Relaxed structures: NiBi3

Films of NiBi3 with (010) faces were cut to different thicknesses. Each has the bulk's composition, and bare surfaces. The in-plane lattice was held at the bulk's, and all atoms relaxed.

NiBi3 (Pnma), relaxed in PBEsol:
{"group": "Pnma", "cell": {"a": 8.799, "b": 4.081, "c": 11.328}, "sites": [["Bi", "4c", 0.0917, 0.75, 0.8214], ["Bi", "4c", 0.1159, 0.75, 0.4111], ["Bi", "4c", 0.2004, 0.75, 0.1114], ["Ni", "4c", 0.089, 0.25, 0.9812]]}

NiBi3 (Pnma), relaxed in r2SCAN:
{"group": "Pnma", "cell": {"a": 9.175, "b": 4.065, "c": 11.813}, "sites": [["Bi", "4c", 0.0787, 0.75, 0.8243], ["Bi", "4c", 0.1512, 0.75, 0.3871], ["Bi", "4c", 0.2064, 0.75, 0.0996], ["Ni", "4c", 0.0815, 0.25, 0.9793]]}

The (010) surface of NiBi3 (Pnma), 4.1 Å film, relaxed in PBEsol:
16
Lattice="11.3286 0 0 0 8.7986 0 0 0 15.0399" pbc="T T F"
Bi 0.569 1.447 5.85
Bi 5.095 5.847 5.85
Bi 6.379 2.855 5.981
Bi 10.614 7.255 5.981
Bi 3.238 1.197 7.372
Bi 2.426 5.597 7.372
Ni 4.465 3.726 7.484
Ni 1.199 8.126 7.484
Ni 10.13 0.673 7.556
Ni 6.863 5.072 7.556
Bi 8.902 3.202 7.668
Bi 8.091 7.601 7.668
Bi 0.714 1.544 9.059
Bi 4.95 5.943 9.059
Bi 6.234 2.952 9.19
Bi 10.759 7.351 9.19

The (010) surface of NiBi3 (Pnma), 4.1 Å film, relaxed in r2SCAN:
16
Lattice="11.8144 0 0 0 9.1752 0 0 0 15.0399" pbc="T T F"
Bi 0.51 1.562 5.896
Bi 6.438 3.021 5.906
Bi 5.398 6.15 5.896
Bi 11.284 7.608 5.906
Ni 10.585 0.597 7.527
Bi 3.091 1.413 7.501
Bi 8.998 3.175 7.539
Ni 4.677 3.991 7.513
Ni 7.137 5.185 7.527
Bi 2.816 6 7.501
Bi 8.724 7.763 7.539
Ni 1.23 8.578 7.513
Bi 0.53 1.567 9.134
Bi 6.417 3.026 9.144
Bi 5.377 6.155 9.134
Bi 11.305 7.613 9.144

The (010) surface of NiBi3 (Pnma), 6.1 Å film, relaxed in PBEsol:
24
Lattice="11.3286 0 0 0 8.7986 0 0 0 17.0799" pbc="T T F"
Bi 1.762 1.13 6.064
Bi 3.902 5.529 6.064
Bi 4.822 1.23 6.318
Bi 0.842 5.63 6.318
Bi 9.978 0.905 6.975
Bi 7.015 5.304 6.975
Ni 5.066 3.562 7.304
Ni 0.598 7.961 7.304
Ni 0.735 1.404 8.54
Bi 7.231 2.612 8.54
Bi 2.758 3.238 8.54
Bi 10.776 3.895 8.54
Ni 4.929 5.803 8.54
Bi 9.761 7.011 8.54
Bi 2.907 7.637 8.54
Bi 6.217 8.295 8.54
Ni 5.066 3.562 9.776
Ni 0.598 7.961 9.776
Bi 9.978 0.905 10.105
Bi 7.015 5.304 10.105
Bi 4.822 1.23 10.762
Bi 0.842 5.63 10.762
Bi 1.762 1.13 11.016
Bi 3.902 5.529 11.016

The (010) surface of NiBi3 (Pnma), 6.1 Å film, relaxed in r2SCAN:
24
Lattice="11.8144 0 0 0 9.1752 0 0 0 17.0799" pbc="T T F"
Bi 1.884 1.101 6.02
Bi 4.023 5.689 6.02
Bi 4.941 1.387 6.243
Bi 0.967 5.975 6.243
Bi 10.553 0.899 7.01
Bi 7.169 5.486 7.01
Ni 5.167 3.743 7.308
Ni 0.74 8.331 7.308
Ni 0.86 1.412 8.54
Bi 7.353 2.792 8.54
Bi 2.907 3.175 8.54
Bi 11.617 4.224 8.54
Ni 5.047 5.999 8.54
Bi 10.368 7.38 8.54
Bi 3 7.763 8.54
Bi 6.104 8.811 8.54
Ni 5.167 3.743 9.772
Ni 0.74 8.331 9.772
Bi 10.553 0.899 10.07
Bi 7.169 5.486 10.07
Bi 4.941 1.387 10.837
Bi 0.967 5.975 10.837
Bi 1.884 1.101 11.06
Bi 4.023 5.689 11.06

The (010) surface of NiBi3 (Pnma), 8.2 Å film, relaxed in PBEsol:
32
Lattice="11.3286 0 0 0 8.7986 0 0 0 19.1198" pbc="T T F"
Bi 1.197 1.341 6.257
Bi 4.467 5.74 6.257
Bi 9.477 0.28 6.459
Bi 7.516 4.679 6.459
Bi 4.445 0.945 6.703
Bi 1.219 5.344 6.703
Ni 5.293 3.32 6.771
Ni 0.372 7.72 6.771
Bi 10.286 3.086 7.846
Bi 6.707 7.485 7.846
Ni 11.132 0.69 8.564
Bi 3.494 3.681 8.591
Ni 5.861 5.089 8.564
Bi 2.17 8.08 8.591
Bi 6.812 2.418 8.663
Bi 10.181 6.818 8.663
Bi 9.158 0.719 10.528
Bi 1.147 1.981 10.457
Bi 7.834 5.118 10.528
Bi 4.517 6.38 10.457
Ni 5.467 3.709 10.556
Ni 0.197 8.109 10.556
Bi 4.622 1.314 11.274
Bi 1.042 5.713 11.274
Ni 10.957 1.079 12.349
Ni 6.036 5.478 12.349
Bi 10.11 3.454 12.417
Bi 6.883 7.854 12.417
Bi 3.813 4.119 12.661
Bi 1.852 8.519 12.661
Bi 6.861 3.059 12.863
Bi 10.132 7.458 12.863

The (010) surface of NiBi3 (Pnma), 10.2 Å film, relaxed in PBEsol:
40
Lattice="11.3286 0 0 0 8.7986 0 0 0 21.1597" pbc="T T F"
Bi 1.192 1.582 6.38
Bi 4.472 5.982 6.38
Bi 9.491 0.634 6.469
Bi 7.502 5.033 6.469
Ni 5.355 3.534 6.727
Ni 0.309 7.933 6.727
Bi 4.553 1.116 6.824
Bi 1.112 5.516 6.824
Bi 10.324 3.268 8.104
Bi 6.669 7.668 8.104
Bi 3.509 3.754 8.546
Bi 2.156 8.154 8.546
Ni 11.179 0.817 8.632
Bi 6.949 2.67 8.583
Ni 5.814 5.217 8.632
Bi 10.044 7.069 8.583
Bi 9.348 0.845 10.58
Bi 4.579 1.163 10.58
Bi 1.182 1.955 10.58
Ni 5.376 3.684 10.58
Bi 7.645 5.244 10.58
Bi 1.085 5.562 10.58
Bi 4.483 6.355 10.58
Ni 0.289 8.083 10.58
Ni 11.179 0.817 12.527
Ni 5.814 5.217 12.527
Bi 6.949 2.67 12.577
Bi 3.509 3.754 12.614
Bi 10.044 7.069 12.577
Bi 2.156 8.154 12.614
Bi 10.324 3.268 13.055
Bi 6.669 7.668 13.055
Bi 4.553 1.116 14.335
Bi 1.112 5.516 14.335
Ni 5.355 3.534 14.433
Ni 0.309 7.933 14.433
Bi 9.491 0.634 14.69
Bi 7.502 5.033 14.69
Bi 1.192 1.582 14.78
Bi 4.472 5.982 14.78

The (010) surface of NiBi3 (Pnma), 10.2 Å film, relaxed in r2SCAN:
40
Lattice="11.8144 0 0 0 9.1752 0 0 0 21.1597" pbc="T T F"
Bi 1.206 1.599 6.33
Bi 4.701 6.187 6.33
Bi 10.041 0.595 6.395
Bi 7.681 5.183 6.395
Ni 5.519 3.706 6.746
Ni 0.389 8.293 6.746
Bi 4.755 1.288 6.969
Bi 1.152 5.876 6.969
Bi 10.84 3.191 7.926
Bi 6.882 7.779 7.926
Ni 11.729 0.826 8.639
Bi 7.161 2.852 8.591
Bi 3.686 3.953 8.557
Ni 5.992 5.414 8.639
Bi 10.561 7.44 8.591
Bi 2.221 8.54 8.557
Bi 9.919 0.926 10.58
Bi 4.771 1.368 10.58
Bi 1.218 2.01 10.58
Ni 5.568 3.89 10.58
Bi 7.803 5.514 10.58
Bi 1.136 5.956 10.58
Bi 4.689 6.598 10.58
Ni 0.339 8.477 10.58
Ni 11.729 0.826 12.52
Ni 5.992 5.414 12.52
Bi 7.161 2.852 12.569
Bi 3.686 3.953 12.603
Bi 10.561 7.44 12.569
Bi 2.221 8.54 12.603
Bi 10.84 3.191 13.233
Bi 6.882 7.779 13.233
Bi 4.755 1.288 14.191
Bi 1.152 5.876 14.191
Ni 5.519 3.706 14.413
Ni 0.389 8.293 14.413
Bi 10.041 0.595 14.765
Bi 1.206 1.599 14.83
Bi 7.681 5.183 14.765
Bi 4.701 6.187 14.83
